Relaxed structures: SnSi4Ge5

In SnSi4Ge5, every Sn atom was replaced by Zr or Pb. Each began in the structure of SnSi4Ge5, and the atoms and the lattice relaxed within its symmetry.

ZrSi4Ge5 (R3m), unstable to distortion according to a learned potential, relaxed in PBE (VASP):
{"group": "R3m", "cell": {"a": 3.986, "c": 50.975}, "sites": [["Ge", "3a", 0, 0, 0.0464], ["Ge", "3a", 0, 0, 0.2071], ["Ge", "3a", 0, 0, 0.2557], ["Ge", "3a", 0, 0, 0.3969], ["Ge", "3a", 0, 0, 0.4458], ["Si", "3a", 0, 0, 0.6043], ["Si", "3a", 0, 0, 0.6508], ["Si", "3a", 0, 0, 0.7954], ["Si", "3a", 0, 0, 0.9987], ["Zr", "3a", 0, 0, 0.8489]]}

PbSi4Ge5 (R3m), relaxed in PBE (VASP):
{"group": "R3m", "cell": {"a": 4.051, "c": 50.541}, "sites": [["Ge", "3a", 0, 0, 0.5537], ["Ge", "3a", 0, 0, 0.6032], ["Ge", "3a", 0, 0, 0.7442], ["Ge", "3a", 0, 0, 0.7934], ["Ge", "3a", 0, 0, 0.953], ["Pb", "3a", 0, 0, 0.1518], ["Si", "3a", 0, 0, 0.0012], ["Si", "3a", 0, 0, 0.2052], ["Si", "3a", 0, 0, 0.3487], ["Si", "3a", 0, 0, 0.3956]]}
